Co3Al2Ge2 (Immm)

This crystal was built from Co3Ga2Ge2 (Immm) by replacing Ga by Al.

Our DFT code relaxed the cell in r2SCAN, with our DFT code's soft PAW datasets, plane waves to 500 eV, Gaussian smearing of 0.1 eV. A copy was also relaxed with the hybrid HSE06 (our DFT code), PBEsol (our DFT code) and the machine-learned potential PET-OMat-S.

Computing times, on virtual CPUs of a shared Intel Xeon server
Method | k-points | One run
r2SCAN (our DFT code) | 10×10×10 | 2.8 min on 1 CPU
PBEsol (our DFT code) | 10×10×10 | 1.8 min on 1 CPU
r2SCAN+rVV10 (our DFT code) | 10×10×10 | 89 s on 1 CPU
HLE17 (VASP) | 10×10×10 | not given
HSE06 (our DFT code) | 8×8×8 | 94 s on 6 CPUs
HSE03 (our DFT code) | 8×8×8 | 93 s on 6 CPUs
PET-OMat-S | n/a | under 1 s on 1 CPU
PBEsol+DMFT (w2dynamics) | 10×10×10 | not given
One run is the wall time to compute the 7-atom cell from scratch, at fixed geometry with those k-points, plus any analysis of its bands, orbitals and charges, which differs between methods. DMFT's k-points and times are for primitive cells, which can have fewer atoms, and one run covers its bands and all the iterations of its loop.

The properties listed below are for a state with no moment on Co. HSE06 tends to make a metal's bands too wide and its moments too large, so a GGA is often nearer to measurement. The density of states is a broadened average over interpolated bands, and can be 20% or more from the value at the Fermi level itself.

The crystal is orthorhombic (Immm). Its primitive cell in extended XYZ format, in Å:
7
Lattice="-3.8624 0 0 0 3.9925 0 1.9312 -1.9963 -5.7539" pbc="T T T"
Co 0 0 0
Co -1.931 1.996 -2.982
Co 0 0 -2.772
Al 0 1.996 -1.347
Al -1.931 0 -4.407
Ge 0 1.996 -4.336
Ge -1.931 0 -1.418

Property | r2SCAN | HSE06 | PBEsol | PET-OMat-S
Formation energy (eV/atom) | −0.252 | −0.167 | −0.404 | −0.356
Volume per atom (Å³) | 12.68 | 12.49 | 12.65 | 13.13
Bulk modulus (GPa) | n/a | n/a | 166 | 146
Density of states at E_F (states/eV per atom) | 0.41 | 0.27 | 0.47 | n/a
Shear modulus (GPa) | n/a | n/a | 91 | 74
Debye temperature from elasticity (K) | n/a | n/a | 512 | 466
Highest phonon at Γ (cm⁻¹) | 390 | n/a | 389 | 371

It has no band gap in r2SCAN, and the states at the Fermi level are mainly Co d. It has none in HSE06 or HSE03 either. Dynamical mean-field theory (PBEsol+DMFT in w2dynamics; U = 7.3 eV and J = 0.88 eV on Co d) describes the paramagnet at 600 K. Such results depend on U and J. The paramagnet is a Fermi liquid. It has a mass enhancement of 1.3 and no large unscreened d moment.

At 0 K, r2SCAN finds no imaginary vibration at the zone centre.